Relaxed structures from a DFT study of Hf on Al's site in AlSb (F-43m)

They can include metastable forms and reference structures, such as a clean host or a free molecule. Learned potentials proposed many of the starting structures, and made any amorphous part.

A periodic cell (Al26HfSb27, atomic moments summing to 0.5 μB), relaxed in r2SCAN+rVV10:
54
Lattice="9.2372 0 -9.2372 0 9.2372 -9.2372 9.2372 9.2372 0" pbc="T T T"
Al 12.21 12.212 -18.434
Al 15.28 15.357 -18.284
Sb 10.53 10.578 -17.189
Sb 13.78 13.737 -16.885
Sb 16.974 16.986 -16.944
Al 12.207 9.341 -15.511
Al 9.282 12.211 -15.51
Al 9.247 6.179 -15.371
Al 6.159 9.249 -15.378
Al 12.34 15.398 -15.38
Al 15.429 12.309 -15.346
Sb 10.801 7.75 -13.857
Sb 13.833 10.748 -13.891
Sb 10.838 13.731 -13.944
Sb 7.717 10.812 -13.842
Sb 16.958 13.862 -13.822
Sb 13.876 16.929 -13.838
Al 9.443 15.347 -12.435
Al 9.265 3.089 -12.266
Al 6.19 6.171 -12.291
Al 12.34 6.209 -12.308
Al 3.102 9.248 -12.315
Al 9.248 9.256 -12.308
Al 12.374 12.304 -12.293
Al 15.46 9.453 -12.248
Sb 10.823 4.657 -10.753
Sb 7.723 7.72 -10.757
Sb 4.641 10.812 -10.761
Sb 10.792 10.796 -10.762
Sb 13.894 13.86 -10.763
Sb 7.733 13.953 -10.751
Sb 13.902 7.747 -10.726
Sb 10.772 16.982 -10.742
Sb 17.172 10.763 -10.543
Al 6.209 3.088 -9.215
Al 3.109 6.176 -9.233
Al 9.256 6.17 -9.222
Al 6.173 9.255 -9.231
Al 12.338 9.284 -9.179
Al 9.28 12.352 -9.199
Sb 7.724 4.656 -7.656
Sb 4.623 7.75 -7.678
Sb 10.801 7.707 -7.677
Sb 7.72 10.794 -7.685
Sb 13.88 10.825 -7.664
Sb 10.806 13.898 -7.673
Al 3.105 3.126 -6.133
Al 6.172 6.21 -6.136
Al 9.299 9.281 -6.135
Sb 4.641 4.675 -4.6
Sb 7.757 7.74 -4.566
Sb 10.814 10.822 -4.594
Al 6.171 3.13 -3.072
Hf 7.896 7.833 -1.346

A periodic cell (Al63HfSb64, charge +1), relaxed in r2SCAN+rVV10:
128
Lattice="-12.3163 0 12.3163 0 12.3163 12.3163 -12.3163 12.3163 0" pbc="T T T"
Al -3.115 3.111 0.029
Al -6.152 6.159 0.012
Al -9.196 9.193 0.023
Al -3.122 0.02 3.121
Al -6.163 3.091 3.087
Al -0.029 3.107 3.111
Al -9.231 6.162 3.088
Al -3.083 6.17 3.087
Al -12.295 9.194 3.121
Al -9.203 12.287 3.114
Sb -4.618 4.627 4.622
Sb -7.695 7.708 4.622
Sb -10.782 10.777 4.634
Sb -13.861 13.854 4.634
Al -0.006 6.153 6.149
Al -6.157 0.012 6.16
Al -9.232 3.093 6.155
Al -3.083 3.09 6.166
Al -12.308 6.16 6.167
Al -6.157 6.167 6.16
Al -15.396 9.238 6.171
Al -9.232 9.24 6.166
Al -3.08 9.237 6.154
Al -12.32 12.316 6.175
Al -6.155 12.307 6.159
Al -9.241 15.388 6.163
Sb -7.695 4.628 7.698
Sb -10.777 7.707 7.702
Sb -4.617 7.705 7.699
Sb -13.859 10.777 7.708
Sb -7.699 10.786 7.702
Sb -16.931 13.86 7.7
Sb -10.779 13.857 7.705
Sb -13.851 16.938 7.7
Al -9.196 0.02 9.195
Al -12.29 3.111 9.203
Al -6.151 3.089 9.231
Al -15.391 6.164 9.245
Al -9.231 6.17 9.232
Al -3.083 6.157 9.231
Al -18.463 9.237 9.239
Al -12.313 9.245 9.244
Al -6.164 9.237 9.232
Al -0.021 9.193 9.196
Al -15.391 12.325 9.242
Al -9.239 12.321 9.242
Al -3.114 12.289 9.203
Al -12.317 15.397 9.24
Al -6.165 15.393 9.241
Al -9.234 18.463 9.234
Sb -10.776 4.634 10.775
Sb -13.854 7.707 10.778
Sb -7.699 7.706 10.779
Sb -16.924 10.777 10.774
Sb -10.777 10.786 10.78
Sb -4.635 10.778 10.782
Sb -19.999 13.854 10.771
Sb -13.85 13.86 10.78
Sb -7.704 13.861 10.782
Sb -16.929 16.936 10.777
Sb -10.77 16.93 10.775
Sb -13.853 19.998 10.778
Al -9.205 3.108 12.287
Al -12.317 6.171 12.316
Al -6.164 6.153 12.305
Al -15.389 9.244 12.321
Al -9.241 9.244 12.314
Al -3.121 9.194 12.292
Al -18.459 12.316 12.312
Al -12.311 12.325 12.32
Al -6.175 12.317 12.321
Al -15.392 15.395 12.314
Al -9.235 15.401 12.324
Al -12.316 18.455 12.317
Hf -12.319 24.611 12.314
Sb -13.858 4.635 13.857
Sb -16.93 7.706 13.857
Sb -10.776 7.705 13.853
Sb -19.998 10.776 13.852
Sb -13.849 10.785 13.855
Sb -7.708 10.778 13.861
Sb -23.034 13.911 13.914
Sb -16.926 13.854 13.852
Sb -10.774 13.865 13.859
Sb -4.635 13.855 13.861
Sb -20.005 16.936 13.862
Sb -13.86 16.929 13.861
Sb -7.698 16.943 13.861
Sb -16.952 19.996 13.864
Sb -10.78 19.999 13.854
Sb -13.931 23.018 13.929
Al -9.241 6.161 15.386
Al -18.465 9.239 15.402
Al -12.316 9.242 15.391
Al -6.17 9.236 15.394
Al -15.388 12.319 15.394
Al -9.237 12.327 15.396
Al -18.467 15.386 15.39
Al -12.31 15.401 15.398
Al -15.4 18.463 15.398
Sb -13.851 7.706 16.933
Sb -16.926 10.783 16.933
Sb -10.771 10.777 16.925
Sb -20.002 13.86 16.946
Sb -13.851 13.862 16.93
Sb -7.698 13.864 16.938
Sb -23.083 16.938 16.937
Sb -16.942 16.928 16.937
Sb -10.776 16.944 16.937
Sb -20.016 20.004 16.932
Sb -13.868 19.998 16.952
Sb -16.952 23.081 16.95
Al -9.238 9.235 18.463
Al -12.311 12.317 18.457
Al -15.393 15.394 18.468
Al -18.476 18.471 18.474
Sb -13.848 10.78 20
Sb -16.944 13.865 20.005
Sb -10.773 13.855 19.999
Sb -20.011 16.928 20.007
Sb -13.864 16.944 20.007
Sb -23.083 19.996 19.997
Sb -16.935 20.005 20.015
Sb -19.999 23.08 19.998
Sb -13.918 13.916 23.033
Sb -23.02 23.018 23.02
Sb -16.944 16.943 23.088
Sb -19.997 19.997 23.083

A periodic cell (Al63HfSb64, charge -1, atomic moments summing to 1 μB), relaxed in r2SCAN+rVV10:
128
Lattice="-12.3163 0 12.3163 0 12.3163 12.3163 -12.3163 12.3163 0" pbc="T T T"
Al -6.148 3.091 3.086
Al -9.233 6.177 3.083
Sb -4.609 4.637 4.623
Sb -7.693 7.719 4.62
Sb -10.776 10.793 4.581
Sb -13.85 13.867 4.582
Al -0.013 6.121 6.114
Al -9.252 9.264 6.144
Al -12.328 12.315 6.124
Al -6.192 12.31 6.124
Al -15.386 15.389 6.145
Al -9.231 3.091 6.169
Al -12.322 6.16 6.167
Al -6.159 6.173 6.157
Sb -7.692 4.637 7.706
Sb -10.776 7.711 7.691
Sb -4.615 7.713 7.701
Sb -13.861 10.78 7.682
Sb -7.698 10.783 7.707
Sb -16.943 13.863 7.688
Sb -10.786 13.854 7.68
Sb -13.865 16.944 7.703
Al -15.393 6.155 9.238
Al -9.25 6.165 9.246
Al -3.072 6.192 9.244
Al -12.322 9.247 9.229
Al -6.131 9.259 9.246
Al -15.404 12.315 9.225
Al -9.24 12.333 9.235
Al -18.486 15.389 9.246
Al -12.313 15.399 9.23
Al -9.225 18.458 9.239
Sb -10.764 4.601 10.786
Sb -13.855 7.705 10.773
Sb -7.693 7.717 10.771
Sb -16.946 10.78 10.767
Sb -10.78 10.788 10.773
Sb -4.594 10.805 10.806
Sb -20.046 13.866 10.782
Sb -13.862 13.861 10.765
Sb -7.692 13.861 10.783
Sb -16.928 16.944 10.767
Sb -10.779 16.936 10.784
Sb -13.831 20.038 10.801
Hf -1.418 10.899 10.9
Al -12.325 6.14 12.307
Al -6.202 6.12 12.303
Al -18.465 6.16 12.31
Al -15.4 9.245 12.306
Al -9.242 9.245 12.317
Al -18.505 12.313 12.303
Al -12.318 12.33 12.314
Al -6.142 12.346 12.343
Al -15.4 15.396 12.316
Al -9.228 15.406 12.324
Al -12.291 18.49 12.341
Al -21.657 15.298 12.4
Al -15.429 21.522 12.472
Sb -23.307 13.644 13.638
Sb -10.786 7.697 13.845
Sb -16.949 13.853 13.844
Sb -20.054 16.898 13.835
Sb -13.755 23.189 13.784
Sb -13.845 4.601 13.866
Sb -16.939 7.711 13.853
Sb -20.05 10.792 13.853
Sb -13.858 10.787 13.851
Sb -7.697 10.788 13.854
Sb -10.772 13.866 13.859
Sb -4.601 13.873 13.87
Sb -13.848 16.934 13.85
Sb -7.689 16.949 13.864
Sb -16.996 19.95 13.882
Sb -10.766 20.035 13.864
Al -21.658 12.405 15.289
Al -24.548 15.297 15.288
Al -9.25 6.14 15.382
Al -15.386 6.166 15.381
Al -12.315 9.245 15.39
Al -6.172 9.24 15.405
Al -18.487 9.264 15.378
Al -15.396 12.332 15.391
Al -9.23 12.329 15.402
Al -18.498 15.388 15.386
Al -12.307 15.406 15.403
Al -15.391 18.457 15.407
Al -12.349 21.578 15.361
Al -15.369 24.602 15.358
Sb -13.862 7.717 16.939
Sb -16.925 10.783 16.934
Sb -10.778 10.788 16.936
Sb -20.05 13.835 16.897
Sb -13.846 13.859 16.939
Sb -7.688 13.867 16.945
Sb -23.114 16.898 16.892
Sb -16.945 16.92 16.928
Sb -10.767 16.949 16.942
Sb -20.025 20.001 16.924
Sb -13.849 20.011 16.925
Sb -16.929 23.094 16.921
Al -21.561 15.388 18.447
Al -9.228 9.241 18.462
Al -15.387 9.259 18.501
Al -12.289 12.345 18.492
Al -15.386 15.41 18.47
Al -18.478 18.467 18.469
Al -15.4 21.544 18.464
Al -18.475 24.619 18.475
Sb -13.827 10.804 20.04
Sb -16.984 13.883 19.964
Sb -10.761 13.872 20.032
Sb -20.02 16.919 20.001
Sb -13.845 16.924 20.03
Sb -23.068 19.951 19.953
Sb -16.937 20.004 20.009
Sb -20.028 23.095 20.022
Al -15.407 12.482 21.542
Al -24.476 21.525 21.523
Al -18.482 21.544 21.548
Al -18.477 15.412 21.561
Al -12.337 15.362 21.591
Al -21.591 24.603 21.583
Sb -16.917 16.925 23.103
Sb -20.021 20.01 23.096
Sb -13.728 13.783 23.219
Sb -23.164 23.191 23.196
Al -15.358 15.362 24.61
Al -21.586 21.577 24.596

A periodic cell (Al63HfSb64, charge -2, atomic moments summing to 0.5 μB), relaxed in r2SCAN+rVV10:
128
Lattice="-12.3163 0 12.3163 0 12.3163 12.3163 -12.3163 12.3163 0" pbc="T T T"
Al -6.148 3.093 3.082
Al -9.238 6.184 3.079
Sb -4.612 4.64 4.625
Sb -7.693 7.719 4.621
Sb -10.778 10.788 4.579
Sb -13.86 13.856 4.574
Al -3.069 3.07 6.14
Al -0.01 6.122 6.117
Al -9.252 9.267 6.14
Al -12.329 12.313 6.117
Al -6.17 12.306 6.146
Al -9.233 3.093 6.17
Al -12.326 6.164 6.161
Al -6.153 6.182 6.164
Sb -7.689 4.639 7.705
Sb -10.773 7.708 7.686
Sb -4.613 7.722 7.704
Sb -13.861 10.777 7.681
Sb -7.7 10.777 7.706
Sb -16.943 13.86 7.686
Sb -10.792 13.852 7.681
Sb -13.872 16.947 7.701
Al -9.25 6.164 9.249
Al -12.327 9.233 9.227
Al -15.405 12.312 9.224
Al -9.244 12.328 9.233
Al -18.489 15.385 9.246
Al -12.319 15.402 9.227
Al -6.155 15.391 9.246
Al -9.222 18.458 9.238
Al -3.062 6.21 9.253
Al -6.132 9.266 9.253
Sb -10.766 4.593 10.774
Sb -13.857 7.686 10.772
Sb -7.692 7.715 10.769
Sb -16.948 10.776 10.767
Sb -10.787 10.78 10.77
Sb -4.64 10.801 10.828
Sb -20.055 13.857 10.773
Sb -13.865 13.861 10.765
Sb -7.705 13.859 10.789
Sb -16.929 16.947 10.76
Sb -10.788 16.944 10.778
Sb -13.826 20.057 10.803
Hf -1.46 10.88 10.859
Al -12.324 6.121 12.307
Al -6.197 6.123 12.304
Al -15.402 9.234 12.302
Al -9.246 9.239 12.317
Al -18.511 12.312 12.301
Al -12.32 12.328 12.312
Al -15.404 15.402 12.313
Al -9.238 15.414 12.317
Al -12.302 18.503 12.331
Al -6.156 12.341 12.354
Al -21.659 15.292 12.394
Al -15.448 21.558 12.458
Sb -23.3 13.634 13.645
Sb -10.788 7.685 13.845
Sb -13.86 10.779 13.845
Sb -16.947 13.849 13.839
Sb -20.05 16.89 13.832
Sb -13.851 16.941 13.844
Sb -13.737 23.201 13.75
Sb -13.858 4.594 13.866
Sb -16.944 7.709 13.855
Sb -20.05 10.788 13.852
Sb -7.707 10.781 13.862
Sb -10.776 13.87 13.856
Sb -4.605 13.873 13.869
Sb -7.697 16.952 13.862
Sb -16.983 19.954 13.874
Sb -10.772 20.038 13.86
Al -21.646 12.403 15.3
Al -24.555 15.29 15.285
Al -12.358 21.594 15.344
Al -15.366 24.58 15.334
Al -15.384 6.166 15.382
Al -12.315 9.239 15.39
Al -6.17 9.231 15.401
Al -18.49 9.267 15.379
Al -15.396 12.326 15.39
Al -9.236 12.328 15.399
Al -18.495 15.382 15.389
Al -12.314 15.412 15.397
Al -21.565 18.444 15.383
Al -15.39 18.458 15.41
Sb -13.863 7.715 16.941
Sb -16.925 10.776 16.933
Sb -10.773 10.783 16.929
Sb -20.033 13.827 16.913
Sb -13.842 13.857 16.93
Sb -7.693 13.871 16.939
Sb -23.118 16.889 16.894
Sb -16.938 16.91 16.932
Sb -10.769 16.951 16.938
Sb -20.024 19.992 16.924
Sb -13.846 20.021 16.918
Sb -16.933 23.094 16.919
Al -21.558 15.383 18.448
Al -9.231 9.231 18.463
Al -15.379 9.267 18.502
Al -12.28 12.342 18.482
Al -15.382 15.392 18.479
Al -18.476 18.458 18.47
Al -15.403 21.543 18.46
Al -18.48 24.618 18.47
Sb -13.8 10.796 19.996
Sb -16.946 13.852 20.001
Sb -10.761 13.874 20.028
Sb -20.016 16.911 20.006
Sb -13.841 16.922 20.024
Sb -23.074 19.954 19.964
Sb -16.939 20.002 20.009
Sb -20.031 23.095 20.017
Al -15.399 18.457 21.55
Al -18.488 21.543 21.545
Al -24.488 21.555 21.505
Al -15.365 12.449 21.585
Al -12.354 15.344 21.595
Al -21.615 24.582 21.586
Sb -16.926 16.92 23.105
Sb -20.031 20.02 23.1
Sb -23.199 23.199 23.212
Sb -13.672 13.782 23.276
Al -15.354 15.345 24.594
Al -18.472 18.48 24.622
Al -21.604 21.594 24.591

A periodic cell (Al63HfSb64, atomic moments summing to 0.5 μB), relaxed in r2SCAN+rVV10:
128
Lattice="-12.3163 0 12.3163 0 12.3163 12.3163 -12.3163 12.3163 0" pbc="T T T"
Al -3.108 3.108 0.01
Al -6.155 6.158 0.008
Al -9.203 9.205 0.016
Al -6.159 3.078 3.086
Al -9.226 6.155 3.086
Sb -4.618 4.626 4.619
Sb -7.689 7.707 4.616
Sb -10.776 10.778 4.61
Sb -13.86 13.856 4.611
Al -9.24 9.24 6.15
Al -12.317 12.318 6.146
Al -9.236 3.079 6.164
Al -3.079 3.081 6.152
Al -6.155 6.168 6.16
Al -3.076 9.239 6.168
Al -6.158 12.311 6.159
Al -12.319 18.476 6.168
Sb -7.693 4.624 7.695
Sb -10.776 7.698 7.686
Sb -4.618 7.702 7.707
Sb -13.853 10.777 7.685
Sb -7.702 10.773 7.695
Sb -16.933 13.856 7.69
Sb -10.78 13.856 7.688
Sb -13.859 16.932 7.7
Al -12.316 3.107 9.218
Al -6.157 3.078 9.232
Al -15.389 6.153 9.237
Al -9.242 6.159 9.23
Al -18.463 9.227 9.237
Al -12.316 9.237 9.226
Al -6.168 9.236 9.243
Al -21.526 12.319 9.216
Al -15.39 12.316 9.227
Al -9.242 12.317 9.229
Al -3.108 12.312 9.226
Al -12.315 15.392 9.235
Al -6.161 15.389 9.241
Al -15.397 18.47 9.241
Al -9.237 18.464 9.244
Al -12.328 21.525 9.227
Sb -10.779 4.627 10.775
Sb -13.854 7.701 10.769
Sb -7.707 7.692 10.776
Sb -16.925 10.776 10.769
Sb -10.778 10.775 10.767
Sb -4.63 10.774 10.782
Sb -7.704 13.849 10.777
Sb -20.008 13.856 10.776
Sb -13.853 13.85 10.774
Sb -16.936 16.928 10.777
Sb -10.776 16.924 10.782
Sb -13.858 19.999 10.788
Al -9.215 3.106 12.309
Al -12.315 6.167 12.313
Al -6.16 6.155 12.309
Al -15.388 9.239 12.314
Al -9.243 9.236 12.314
Al -3.111 9.207 12.314
Al -18.464 12.315 12.31
Al -12.313 12.312 12.314
Al -6.168 12.312 12.322
Al -15.393 15.39 12.314
Al -9.236 15.389 12.323
Al -12.313 18.464 12.322
Hf -12.314 24.623 12.308
Sb -13.852 4.628 13.851
Sb -16.923 7.697 13.855
Sb -10.779 7.701 13.859
Sb -20 10.78 13.854
Sb -13.848 10.774 13.859
Sb -7.706 10.771 13.861
Sb -16.927 13.849 13.855
Sb -10.778 13.849 13.86
Sb -23.037 13.918 13.914
Sb -4.628 13.855 13.857
Sb -19.996 16.942 13.856
Sb -13.853 16.924 13.857
Sb -7.694 16.93 13.858
Sb -16.948 19.993 13.861
Sb -10.768 19.999 13.86
Sb -13.922 23.033 13.911
Al -12.321 3.109 15.417
Al -15.388 6.16 15.398
Al -9.242 6.152 15.39
Al -18.461 9.24 15.392
Al -12.314 9.236 15.406
Al -6.169 9.225 15.395
Al -21.527 12.312 15.412
Al -15.388 12.314 15.399
Al -9.24 12.313 15.404
Al -3.109 12.316 15.414
Al -18.469 15.388 15.391
Al -12.314 15.391 15.401
Al -15.396 18.461 15.394
Al -12.309 21.529 15.409
Sb -13.855 7.699 16.945
Sb -16.927 10.776 16.939
Sb -10.778 10.776 16.947
Sb -20.003 13.855 16.944
Sb -13.85 13.851 16.942
Sb -7.698 13.853 16.943
Sb -16.937 16.927 16.933
Sb -10.77 16.932 16.935
Sb -20.021 20 16.936
Sb -13.856 20 16.932
Sb -16.947 23.079 16.941
Sb -23.094 16.949 16.951
Al -12.316 12.316 18.486
Al -21.551 15.398 18.476
Al -15.395 15.393 18.471
Al -18.473 18.468 18.474
Al -12.313 18.475 18.466
Al -21.557 21.543 18.477
Al -15.39 21.545 18.47
Al -18.474 24.626 18.476
Sb -13.857 10.778 20.026
Sb -16.943 13.854 20.005
Sb -10.775 13.858 20.02
Sb -20.01 16.932 20.019
Sb -13.854 16.946 19.995
Sb -23.092 20.001 20.019
Sb -16.926 20.004 20.01
Sb -20.004 23.079 20.009
Sb -13.92 13.92 23.042
Sb -23.018 23.02 23.036
Sb -16.949 16.947 23.09
Sb -20.001 19.999 23.092

A periodic cell (Al26HfSb27, net moment 1 μB), relaxed in HSE06:
54
Lattice="9.2372 0 -9.2372 0 9.2372 -9.2372 9.2372 9.2372 0" pbc="T T T"
Hf 9.233 9.235 -18.467
Sb 10.85 10.846 -16.851
Sb 13.839 13.849 -16.923
Sb 16.864 16.857 -16.88
Al 6.145 9.235 -15.379
Al 15.403 12.324 -15.392
Sb 10.781 7.709 -13.852
Sb 7.695 10.788 -13.858
Sb 13.858 10.798 -13.852
Sb 16.94 13.869 -13.852
Sb 13.858 16.943 -13.852
Sb 10.783 13.87 -13.844
Al 6.165 6.169 -12.313
Al 12.319 6.17 -12.311
Al 3.099 9.235 -12.323
Al 15.369 9.239 -12.337
Al 9.24 9.251 -12.319
Al 12.316 12.321 -12.307
Al 9.233 15.385 -12.314
Sb 10.781 4.632 -10.772
Sb 7.704 7.713 -10.778
Sb 13.857 7.705 -10.768
Sb 4.626 10.786 -10.78
Sb 10.78 10.784 -10.768
Sb 16.871 10.848 -10.85
Sb 7.702 13.855 -10.767
Sb 13.874 13.852 -10.778
Sb 10.857 16.867 -10.811
Al 6.146 3.095 -9.218
Al 3.118 6.128 -9.222
Al 9.239 6.169 -9.235
Al 6.163 9.247 -9.237
Al 12.318 9.241 -9.228
Al 9.244 12.32 -9.227
Al 6.128 15.36 -9.237
Sb 7.704 4.631 -7.692
Sb 4.633 7.705 -7.694
Sb 10.774 7.709 -7.689
Sb 7.703 10.784 -7.69
Sb 13.856 10.782 -7.689
Sb 10.789 13.857 -7.69
Al 6.167 6.166 -6.151
Al 12.314 6.168 -6.153
Al 3.087 3.081 -6.147
Al 9.233 3.108 -6.128
Al 0.019 6.146 -6.144
Al 3.116 9.237 -6.129
Al 9.241 9.247 -6.146
Sb 4.621 4.633 -4.614
Sb 7.704 7.706 -4.608
Sb 10.786 10.783 -4.607
Al 0.018 3.106 -3.097
Al 6.161 3.087 -3.079
Al 3.096 3.091 -0.01

A periodic cell (Al26HfSb27, charge -1, net moment 2 μB), relaxed in HSE06:
54
Lattice="9.2372 0 -9.2372 0 9.2372 -9.2372 9.2372 9.2372 0" pbc="T T T"
Al 12.211 12.21 -18.408
Al 15.359 15.359 -18.299
Sb 10.534 10.562 -17.187
Sb 17.004 17.013 -16.954
Sb 13.789 13.776 -16.915
Al 12.205 9.338 -15.514
Al 9.31 12.21 -15.509
Al 9.221 6.18 -15.395
Al 6.189 9.23 -15.388
Al 15.412 12.324 -15.365
Al 12.339 15.4 -15.375
Sb 10.8 7.731 -13.866
Sb 13.813 10.769 -13.904
Sb 10.796 13.778 -13.927
Sb 7.721 10.814 -13.85
Sb 16.964 13.855 -13.827
Sb 13.879 16.945 -13.836
Al 9.421 15.364 -12.351
Al 9.247 3.075 -12.26
Al 6.183 6.161 -12.297
Al 12.352 6.213 -12.293
Al 3.093 9.232 -12.287
Al 9.253 9.253 -12.316
Al 15.435 9.459 -12.281
Al 12.35 12.326 -12.309
Al 6.187 12.359 -12.294
Sb 10.823 4.644 -10.757
Sb 7.721 7.716 -10.76
Sb 4.634 10.814 -10.759
Sb 10.801 10.791 -10.76
Sb 13.887 13.856 -10.756
Sb 13.916 7.76 -10.726
Sb 7.75 13.9 -10.729
Sb 10.763 17.02 -10.707
Sb 17.125 10.754 -10.59
Al 3.085 6.181 -9.259
Al 6.215 3.075 -9.236
Al 9.259 6.164 -9.22
Al 6.166 9.252 -9.227
Al 12.355 9.28 -9.189
Al 9.289 12.337 -9.191
Sb 7.722 4.643 -7.659
Sb 4.615 7.731 -7.681
Sb 10.803 7.717 -7.677
Sb 7.722 10.79 -7.678
Sb 13.896 10.816 -7.661
Sb 10.812 13.893 -7.668
Al 3.114 3.114 -6.129
Al 6.186 6.211 -6.129
Al 9.293 9.279 -6.123
Sb 4.652 4.669 -4.59
Sb 7.752 7.759 -4.563
Sb 10.82 10.816 -4.582
Hf 7.869 7.85 -1.369

A periodic cell (Al26HfSb27, charge -2, net moment 1 μB), relaxed in HSE06:
54
Lattice="9.2372 0 -9.2372 0 9.2372 -9.2372 9.2372 9.2372 0" pbc="T T T"
Al 12.215 12.21 -18.412
Al 15.324 15.4 -18.314
Sb 10.546 10.559 -17.177
Sb 17.02 17.024 -16.994
Sb 13.809 13.766 -16.919
Al 12.228 9.35 -15.492
Al 9.304 12.209 -15.509
Al 15.419 12.306 -15.356
Al 12.344 15.379 -15.377
Al 18.446 15.434 -15.409
Al 15.422 18.444 -15.417
Sb 10.797 7.73 -13.868
Sb 13.864 10.737 -13.857
Sb 7.703 10.807 -13.859
Sb 10.803 13.762 -13.917
Sb 16.967 13.861 -13.831
Sb 13.869 16.949 -13.843
Al 9.418 15.389 -12.384
Al 9.229 3.059 -12.256
Al 6.175 6.163 -12.303
Al 12.345 6.224 -12.277
Al 9.25 9.26 -12.319
Al 12.363 12.304 -12.304
Al 6.199 12.372 -12.282
Al 12.301 18.446 -12.285
Al 15.483 9.412 -12.222
Sb 10.814 4.635 -10.767
Sb 7.72 7.714 -10.76
Sb 4.627 10.808 -10.774
Sb 13.881 13.862 -10.752
Sb 13.854 7.779 -10.696
Sb 10.797 10.79 -10.749
Sb 7.758 13.927 -10.731
Sb 10.714 17.026 -10.693
Sb 17.191 10.756 -10.53
Al 6.217 3.056 -9.257
Al 12.305 15.436 -9.271
Al 9.26 6.154 -9.218
Al 6.164 9.26 -9.226
Al 12.342 9.274 -9.168
Al 9.282 12.354 -9.202
Sb 7.708 4.633 -7.668
Sb 4.615 7.73 -7.682
Sb 10.807 7.704 -7.67
Sb 7.737 10.79 -7.681
Sb 13.888 10.828 -7.66
Sb 10.812 13.9 -7.667
Al 3.122 3.13 -6.118
Al 6.204 6.224 -6.13
Al 9.312 9.27 -6.13
Sb 4.66 4.691 -4.58
Sb 7.791 7.768 -4.609
Sb 10.821 10.827 -4.586
Hf 7.813 7.837 -1.42

A periodic cell (Al26HfSb27, net moment 1 μB), relaxed in HSE06:
54
Lattice="9.2372 0 -9.2372 0 9.2372 -9.2372 9.2372 9.2372 0" pbc="T T T"
Sb 10.83 10.845 -16.87
Sb 13.829 13.837 -16.926
Sb 16.824 16.831 -16.857
Sb 10.776 7.706 -13.859
Sb 7.697 10.782 -13.855
Sb 13.854 10.795 -13.857
Sb 10.78 13.855 -13.853
Sb 16.933 13.856 -13.855
Sb 13.855 16.939 -13.856
Al 6.163 6.163 -12.317
Al 12.317 6.169 -12.319
Al 9.237 9.241 -12.316
Al 15.372 9.246 -12.335
Al 12.315 12.316 -12.309
Sb 10.78 4.633 -10.78
Sb 7.701 7.702 -10.776
Sb 13.855 7.703 -10.776
Sb 4.624 10.786 -10.78
Sb 10.777 10.778 -10.772
Sb 16.88 10.855 -10.849
Sb 13.88 13.842 -10.784
Sb 7.697 13.86 -10.771
Sb 10.887 16.843 -10.848
Al 6.15 3.092 -9.227
Al 3.127 6.117 -9.234
Al 15.344 6.111 -9.238
Al 9.239 6.162 -9.234
Al 6.159 9.24 -9.241
Al 12.32 9.239 -9.232
Al 9.237 12.315 -9.236
Hf 9.228 18.421 -9.236
Sb 7.696 4.631 -7.694
Sb 4.626 7.703 -7.698
Sb 10.776 7.705 -7.694
Sb 7.7 10.777 -7.698
Sb 13.852 10.786 -7.692
Sb 10.778 13.859 -7.703
Al 3.08 3.089 -6.156
Al 6.16 6.167 -6.153
Al 12.311 6.161 -6.156
Al 9.237 9.239 -6.152
Al 6.161 12.316 -6.162
Al 6.136 0.011 -6.137
Al 9.227 3.102 -6.139
Al 0.012 6.136 -6.139
Al 3.102 9.242 -6.142
Sb 4.621 4.627 -4.615
Sb 7.697 7.705 -4.61
Sb 10.782 10.783 -4.621
Al 3.104 0.012 -3.099
Al 0.018 3.104 -3.101
Al 6.163 3.085 -3.078
Al 9.231 6.138 -3.094
Al 3.085 3.088 -0.009

A periodic cell (Al26HfSb27, charge -3), relaxed in HSE06:
54
Lattice="9.2372 0 -9.2372 0 9.2372 -9.2372 9.2372 9.2372 0" pbc="T T T"
Al 15.518 15.526 -18.375
Hf 9.668 9.64 -17.977
Sb 13.945 13.929 -16.933
Sb 17.016 17.05 -16.776
Sb 11.326 11.229 -16.42
Al 9.194 6.136 -15.296
Al 6.089 9.201 -15.292
Al 15.294 12.229 -15.328
Al 12.234 15.275 -15.349
Sb 13.723 10.562 -13.995
Sb 10.545 13.695 -14.048
Sb 10.778 7.695 -13.813
Sb 7.633 10.789 -13.803
Sb 16.881 13.794 -13.837
Sb 13.758 16.881 -13.834
Al 12.29 12.297 -12.553
Al 9.4 15.397 -12.357
Al 9.25 3.107 -12.295
Al 12.394 6.255 -12.264
Al 3.067 9.238 -12.29
Al 9.243 9.269 -12.315
Al 15.443 9.454 -12.316
Al 6.21 12.4 -12.26
Al 15.374 15.378 -12.313
Sb 13.797 13.781 -10.908
Sb 10.831 4.67 -10.781
Sb 7.714 7.701 -10.788
Sb 4.666 10.805 -10.793
Sb 10.809 10.835 -10.8
Sb 13.973 7.799 -10.738
Sb 17.066 10.815 -10.675
Sb 7.767 13.972 -10.74
Sb 10.75 17.015 -10.711
Al 12.386 15.402 -9.355
Al 6.188 3.178 -9.317
Al 3.175 12.383 -9.257
Al 9.272 6.185 -9.225
Al 6.2 9.26 -9.237
Al 12.358 9.303 -9.23
Al 9.28 12.368 -9.223
Sb 4.706 7.636 -7.76
Sb 7.688 4.692 -7.697
Sb 10.83 7.726 -7.687
Sb 7.721 10.823 -7.683
Sb 13.931 10.842 -7.687
Sb 10.815 13.958 -7.691
Al 2.273 8.428 -7.062
Al 8.518 2.255 -6.997
Al 3.121 3.145 -6.17
Al 9.262 9.257 -6.151
Al 6.218 6.219 -6.099
Sb 4.652 4.679 -4.584
Sb 10.816 10.831 -4.625
Sb 7.749 7.768 -4.536
